Crystal record: IrPd2Ge4 (P-1)

This crystal was derived from PtPd2Ge4 (C2/m) by replacing Pt by Ir.

Method
We optimised the atoms and lattice with plane-wave r2SCAN in VASP, keeping the symmetry. For comparison we relaxed it with PBEsol (VASP) and the machine-learned potential PET-MAD-S 1.6.

Computing times, on virtual CPUs of a shared Intel Xeon server
Method | k-points | One run
r2SCAN (VASP) | 12×6×6 | not given
r2SCAN (GPAW) | 12×6×6 | 7.8 min on 8 CPUs
PBEsol (VASP) | 12×6×6 | not given
mBEEF (VASP) | 12×6×6 | not given
r2SCAN+rVV10 (VASP) | 12×6×6 | not given
PET-MAD-S 1.6 | n/a | under 1 s on 1 CPU
One run is the wall time to compute the 7-atom cell from scratch, at fixed geometry with those k-points, plus any analysis of its bands, orbitals and charges, which differs between methods.

To within 0.02 Å, the relaxed crystal has the higher symmetry C2/m. In a test of crystals so near a higher symmetry, about one in twenty had stopped over 1 meV per atom short of its minimum. The density of states is a broadened average over interpolated bands, and can be 20% or more from the value at the Fermi level itself.

Structure
The crystal is triclinic (P-1). Its primitive cell in JSON:
{"lattice_angstrom": [[-0.001, 3.3094, -0.0009], [-6.3505, -0.0012, -0.0136], [2.6295, -1.6535, 5.5763]], "species": ["Ge", "Ge", "Ge", "Ge", "Pd", "Pd", "Ir"], "fractional": [[0.9162, 0.5628, 0.8324], [0.0838, 0.4372, 0.1676], [0.6418, 0.961, 0.2829], [0.3582, 0.039, 0.7171], [0.741, 0.688, 0.4818], [0.259, 0.312, 0.5182], [0.0, 0.0, 0.0]]}

Stability
At 0 K, PET-MAD-S 1.6 finds it unstable, with imaginary vibration in a supercell of 14 atoms (down to 69i cm⁻¹).

Properties
Method | Formation energy (eV/atom) | Volume per atom (Å³) | Bulk modulus (GPa) | Density of states at E_F (states/eV per atom)
r2SCAN | −0.290 | 16.72 | n/a | 0.30
PBEsol | −0.355 | 16.22 | n/a | 0.30
PET-MAD-S 1.6 | −0.287 | 16.95 | 118 | n/a

It has no band gap in r2SCAN.